Relaxed structures: ScTe

One point defect at a time was put into ScTe: Te-on-Sc antisite; Te vacancy; Te interstitial. The perfect cell has 32 atoms. Its lattice was held, and the atoms relaxed.

ScTe (P4/nmm), relaxed in r2SCAN:
{"group": "P4/nmm", "origin": 2, "cell": {"a": 4.028, "c": 6.301}, "sites": [["Sc", "2c", 0.25, 0.25, 0.1767], ["Te", "2c", 0.25, 0.25, 0.7147]]}

ScTe (P4/nmm), relaxed in PBEsol:
{"group": "P4/nmm", "origin": 2, "cell": {"a": 3.981, "c": 6.099}, "sites": [["Sc", "2c", 0.25, 0.25, 0.1802], ["Te", "2c", 0.25, 0.25, 0.7064]]}

A neutral Te-on-Sc antisite in ScTe (P4/nmm), 32-atom cell, relaxed in r2SCAN:
{"group": "I4mm", "cell": {"a": 11.392, "c": 12.602}, "sites": [["Sc", "2a", 0, 0, 0.4492], ["Sc", "4b", 0, 0.5, 0.4723], ["Sc", "8c", 0.2491, 0.2491, 0.4731], ["Sc", "8d", 0, 0.2195, 0.8005], ["Sc", "8d", 0, 0.2463, 0.275], ["Te", "2a", 0, 0, 0.2233], ["Te", "2a", 0, 0, 0.6747], ["Te", "2a", 0, 0, 0.9203], ["Te", "4b", 0, 0.5, 0.2469], ["Te", "8c", 0.2446, 0.2446, 0.7397], ["Te", "8d", 0, 0.2502, 0.5053], ["Te", "8d", 0, 0.2636, 0.0299]]}

A neutral Te-on-Sc antisite in ScTe (P4/nmm), 32-atom cell, relaxed in PBEsol:
{"group": "I4mm", "cell": {"a": 11.261, "c": 12.198}, "sites": [["Sc", "2a", 0, 0, 0.4468], ["Sc", "4b", 0, 0.5, 0.4733], ["Sc", "8c", 0.2488, 0.2488, 0.4736], ["Sc", "8d", 0, 0.2235, 0.7958], ["Sc", "8d", 0, 0.2456, 0.2779], ["Te", "2a", 0, 0, 0.2168], ["Te", "2a", 0, 0, 0.6751], ["Te", "2a", 0, 0, 0.9209], ["Te", "4b", 0, 0.5, 0.2415], ["Te", "8c", 0.246, 0.246, 0.7353], ["Te", "8d", 0, 0.2496, 0.5144], ["Te", "8d", 0, 0.2612, 0.0306]]}

A neutral Te vacancy in ScTe (P4/nmm), 32-atom cell, relaxed in r2SCAN:
{"group": "I4mm", "cell": {"a": 11.392, "c": 12.602}, "sites": [["Sc", "2a", 0, 0, 0.4368], ["Sc", "2a", 0, 0, 0.9612], ["Sc", "4b", 0, 0.5, 0.4736], ["Sc", "8c", 0.2484, 0.2484, 0.4627], ["Sc", "8d", 0, 0.2407, 0.2803], ["Sc", "8d", 0, 0.2474, 0.7904], ["Te", "2a", 0, 0, 0.7312], ["Te", "4b", 0, 0.5, 0.2429], ["Te", "8c", 0.2491, 0.2491, 0.732], ["Te", "8d", 0, 0.2475, 0.0231], ["Te", "8d", 0, 0.248, 0.5138]]}

A neutral Te vacancy in ScTe (P4/nmm), 32-atom cell, relaxed in PBEsol:
{"group": "I4mm", "cell": {"a": 11.261, "c": 12.198}, "sites": [["Sc", "2a", 0, 0, 0.4436], ["Sc", "2a", 0, 0, 0.9624], ["Sc", "4b", 0, 0.5, 0.4747], ["Sc", "8c", 0.2483, 0.2483, 0.4639], ["Sc", "8d", 0, 0.2436, 0.2803], ["Sc", "8d", 0, 0.2478, 0.7871], ["Te", "2a", 0, 0, 0.7259], ["Te", "4b", 0, 0.5, 0.238], ["Te", "8c", 0.2496, 0.2496, 0.7276], ["Te", "8d", 0, 0.247, 0.0251], ["Te", "8d", 0, 0.2478, 0.5196]]}

A neutral Te interstitial in ScTe (P4/nmm), 32-atom cell, relaxed in r2SCAN:
{"group": "I-42m", "cell": {"a": 11.392, "c": 12.602}, "sites": [["Sc", "8i", 0.1127, 0.1127, 0.1702], ["Sc", "8i", 0.121, 0.121, 0.6178], ["Sc", "16j", 0.1051, 0.3838, 0.3355], ["Te", "2a", 0, 0, 0], ["Te", "8i", 0.132, 0.132, 0.3907], ["Te", "8i", 0.1461, 0.1461, 0.8325], ["Te", "16j", 0.1221, 0.3591, 0.099]]}

A neutral Te interstitial in ScTe (P4/nmm), 32-atom cell, relaxed in PBEsol:
{"group": "I-42m", "cell": {"a": 11.261, "c": 12.198}, "sites": [["Sc", "8i", 0.1134, 0.1134, 0.172], ["Sc", "8i", 0.1189, 0.1189, 0.6223], ["Sc", "16j", 0.104, 0.3836, 0.3374], ["Te", "2a", 0, 0, 0], ["Te", "8i", 0.1332, 0.1332, 0.3942], ["Te", "8i", 0.148, 0.148, 0.84], ["Te", "16j", 0.1233, 0.358, 0.0964]]}
